Relaxed structures: Cd4SSeTe2

Hydrostatic pressure was applied to Cd4SSeTe2. The atoms and the lattice relaxed at each pressure.

Cd4SSeTe2 (Pm), at 1 GPa, relaxed in PBEsol:
{"group": "Pm", "cell": {"a": 7.155, "b": 4.369, "c": 7.555, "beta": 90.04}, "sites": [["Cd", "1a", 0.5137, 0, 0.3323], ["Cd", "1a", 0.9804, 0, 0.9911], ["Cd", "1b", 0.5311, 0.5, 0.8339], ["Cd", "1b", 0.9789, 0.5, 0.5095], ["S", "1b", 0.8813, 0.5, 0.8354], ["Se", "1a", 0.8787, 0, 0.332], ["Te", "1a", 0.371, 0, 0.9953], ["Te", "1b", 0.369, 0.5, 0.5037]]}

Cd4SSeTe2 (Pm), at 2 GPa, relaxed in PBEsol:
{"group": "Pm", "cell": {"a": 7.115, "b": 4.341, "c": 7.505, "beta": 90.05}, "sites": [["Cd", "1a", 0.514, 0, 0.3321], ["Cd", "1a", 0.98, 0, 0.9912], ["Cd", "1b", 0.5318, 0.5, 0.8339], ["Cd", "1b", 0.9785, 0.5, 0.5097], ["S", "1b", 0.8818, 0.5, 0.8357], ["Se", "1a", 0.879, 0, 0.332], ["Te", "1a", 0.3705, 0, 0.995], ["Te", "1b", 0.3684, 0.5, 0.5037]]}

Cd4SSeTe2 (Pm), at 4 GPa, relaxed in PBEsol:
{"group": "Pm", "cell": {"a": 7.045, "b": 4.293, "c": 7.415, "beta": 90.09}, "sites": [["Cd", "1a", 0.5146, 0, 0.3317], ["Cd", "1a", 0.9794, 0, 0.9914], ["Cd", "1b", 0.5329, 0.5, 0.8339], ["Cd", "1b", 0.9778, 0.5, 0.5101], ["S", "1b", 0.8828, 0.5, 0.8365], ["Se", "1a", 0.8797, 0, 0.3321], ["Te", "1a", 0.3694, 0, 0.9943], ["Te", "1b", 0.3674, 0.5, 0.5035]]}
